Relaxed structures: Ga3Al5PAs7

The amount of Cd in Ga3Al5PAs7 was varied, by putting it in place of one Al atom (site 2 of 5) in cells of 32 and 16 atoms. In each cell the atoms and the lattice relaxed.

Ga3Al5PAs7 (Pm), relaxed in HSE06 (VASP):
{"group": "Pm", "cell": {"a": 9.786, "b": 3.997, "c": 9.789, "beta": 109.49}, "sites": [["Al", "1a", 0.2494, 0, 0.7429], ["Al", "1a", 0.4933, 0, 0.4991], ["Al", "1b", 0.1315, 0.5, 0.3815], ["Al", "1b", 0.3755, 0.5, 0.1227], ["Al", "1b", 0.6248, 0.5, 0.8748], ["As", "1a", 0.0003, 0, 0.7501], ["As", "1a", 0.4997, 0, 0.2498], ["As", "1a", 0.7501, 0, 0.0001], ["As", "1b", 0.1274, 0.5, 0.1289], ["As", "1b", 0.3731, 0.5, 0.8711], ["As", "1b", 0.6207, 0.5, 0.6234], ["As", "1b", 0.8789, 0.5, 0.3772], ["Ga", "1a", 0.0015, 0, 0.002], ["Ga", "1a", 0.752, 0, 0.2518], ["Ga", "1b", 0.8725, 0.5, 0.6254], ["P", "1a", 0.2495, 0, 0.4994]]}

Cd substituting for Al (site 2 of 5) in Ga3Al5PAs7 (Pm), 10% Cd, relaxed in r2SCAN (our DFT code):
32
Lattice="0 -8.0336 0 9.8066 0 0.0236 -3.2466 4.0168 9.2588" pbc="T T T"
As 7.354 -4.01 0.022
As 7.354 -0.007 0.022
As 0.836 -6.025 1.062
Al 3.25 -2.008 1.134
Al 3.277 -6.025 1.168
As 0.798 -2.008 1.182
As 4.046 -3.998 2.333
Ga 6.515 -4.006 2.343
As 4.046 -0.019 2.333
Ga 6.515 -0.01 2.343
As 7.272 -6.025 3.463
As 7.394 -2.008 3.497
Cd 0.077 -6.025 3.564
Al 0.073 -2.008 3.561
Al 3.23 -3.985 4.666
P 0.874 -3.915 4.697
P 0.874 -0.102 4.697
Al 3.23 -0.032 4.666
As 4.128 -2.008 5.817
Ga 6.57 -2.008 5.809
As 4.046 2.008 5.791
Ga 6.506 2.008 5.771
As -2.418 -4.039 6.905
Al 0.06 -3.994 6.904
As -2.418 0.022 6.905
Al 0.06 -0.023 6.904
As 0.849 -2.008 8.125
Al 3.304 -2.008 8.127
As 0.825 2.008 8.076
Al 3.281 2.008 8.12
Ga -3.232 -4.022 9.233
Ga -3.232 0.005 9.233

Cd substituting for Al (site 2 of 5) in Ga3Al5PAs7 (Pm), 10% Cd, relaxed in PBEsol (our DFT code):
32
Lattice="0 -8.0233 0 9.789 0 0.0213 -3.243 4.0117 9.2446" pbc="T T T"
As 7.344 -4.005 0.025
As 7.344 -0.007 0.025
As 0.827 -6.017 1.076
Al 3.244 -2.006 1.13
Al 3.269 -6.017 1.166
As 0.793 -2.006 1.179
As 4.042 -3.993 2.329
Ga 6.506 -4.003 2.34
As 4.042 -0.019 2.329
Ga 6.506 -0.009 2.34
As 7.275 -6.017 3.458
As 7.379 -2.006 3.489
Cd 0.081 -6.017 3.561
Al 0.073 -2.006 3.555
Al 3.219 -3.979 4.657
P 0.863 -3.92 4.68
P 0.863 -0.092 4.68
Al 3.219 -0.033 4.657
As 4.121 -2.006 5.806
Ga 6.56 -2.006 5.799
As 4.037 2.006 5.779
Ga 6.492 2.006 5.757
As -2.418 -4.035 6.895
Al 0.057 -3.988 6.888
As -2.418 0.024 6.895
Al 0.057 -0.024 6.888
As 0.843 -2.006 8.11
Al 3.296 -2.006 8.114
As 0.82 2.006 8.059
Al 3.273 2.006 8.108
Ga -3.225 -4.015 9.219
Ga -3.225 0.003 9.219

Cd substituting for Al (site 2 of 5) in Ga3Al5PAs7 (Pm), 10% Cd, relaxed in HSE06 (VASP):
32
Lattice="0 -8.0327 0 9.8305 0 0.0134 -3.2641 4.0164 9.2542" pbc="T T T"
As 7.371 -4.011 0.013
As 7.371 -0.006 0.013
As 0.853 -6.025 1.053
Al 3.253 -2.008 1.129
Al 3.288 -6.025 1.155
As 0.802 -2.008 1.184
As 4.053 -3.997 2.327
Ga 6.521 -4.007 2.338
As 4.053 -0.02 2.327
Ga 6.521 -0.009 2.338
As 7.295 -6.025 3.458
As 7.416 -2.008 3.485
Cd 0.071 -6.025 3.559
Al 0.071 -2.008 3.563
Al 3.228 -3.982 4.656
P 0.877 -3.91 4.692
P 0.877 -0.106 4.692
Al 3.228 -0.034 4.656
As 4.137 -2.008 5.805
Ga 6.58 -2.008 5.798
As 4.044 2.008 5.784
Ga 6.504 2.008 5.765
As -2.424 -4.038 6.903
Al 0.054 -3.993 6.893
As -2.424 0.022 6.903
Al 0.054 -0.023 6.893
As 0.85 -2.008 8.111
Al 3.302 -2.008 8.11
As 0.817 2.008 8.07
Al 3.272 2.008 8.111
Ga -3.256 -4.022 9.235
Ga -3.256 0.006 9.235

Cd substituting for Al (site 2 of 5) in Ga3Al5PAs7 (Pm), 20% Cd, relaxed in r2SCAN (our DFT code):
16
Lattice="0 -4.0093 0 -9.8777 0 -0.0328 3.2616 0 -9.3251" pbc="T T T"
As 0.791 0 -9.325
As -5.794 -2.005 -8.308
Al -3.354 -2.005 -8.189
As -2.58 0 -6.994
Ga -0.106 0 -7.005
As 0.709 -2.005 -5.874
Cd -6.555 -2.005 -5.802
Al -3.322 0 -4.626
P -5.66 0 -4.526
As -2.461 -2.005 -3.479
Ga -0.009 -2.005 -3.54
As -9.024 0 -2.439
Al -6.535 0 -2.358
As -5.749 -2.005 -1.158
Al -3.289 -2.005 -1.163
Ga 0.009 0 -0.078

Cd substituting for Al (site 2 of 5) in Ga3Al5PAs7 (Pm), 20% Cd, relaxed in PBEsol (our DFT code):
16
Lattice="0 -4 0 -9.8589 0 -0.0309 3.2572 0 -9.3061" pbc="T T T"
As 0.794 0 -9.299
As -5.789 -2 -8.273
Al -3.349 -2 -8.173
As -2.568 0 -6.977
Ga -0.101 0 -6.986
As 0.729 -2 -5.859
Cd -6.534 -2 -5.781
Al -3.324 0 -4.617
P -5.661 0 -4.535
As -2.456 -2 -3.472
Ga -0.01 -2 -3.537
As -9.01 0 -2.429
Al -6.524 0 -2.363
As -5.74 -2 -1.158
Al -3.283 -2 -1.16
Ga 0.01 0 -0.076

Cd substituting for Al (site 2 of 5) in Ga3Al5PAs7 (Pm), 20% Cd, relaxed in HSE06 (VASP):
16
Lattice="0 -4.0067 0 -9.8925 0 -0.0364 3.2631 0 -9.3327" pbc="T T T"
As 0.786 0 -9.34
As -5.802 -2.003 -8.322
Al -3.365 -2.003 -8.198
As -2.591 0 -7.001
Ga -0.115 0 -7.018
As 0.703 -2.003 -5.883
Cd -6.573 -2.003 -5.816
Al -3.324 0 -4.63
P -5.659 0 -4.516
As -2.465 -2.003 -3.482
Ga -0.009 -2.003 -3.545
As -9.033 0 -2.444
Al -6.544 0 -2.354
As -5.755 -2.003 -1.156
Al -3.296 -2.003 -1.168
Ga 0.007 0 -0.08
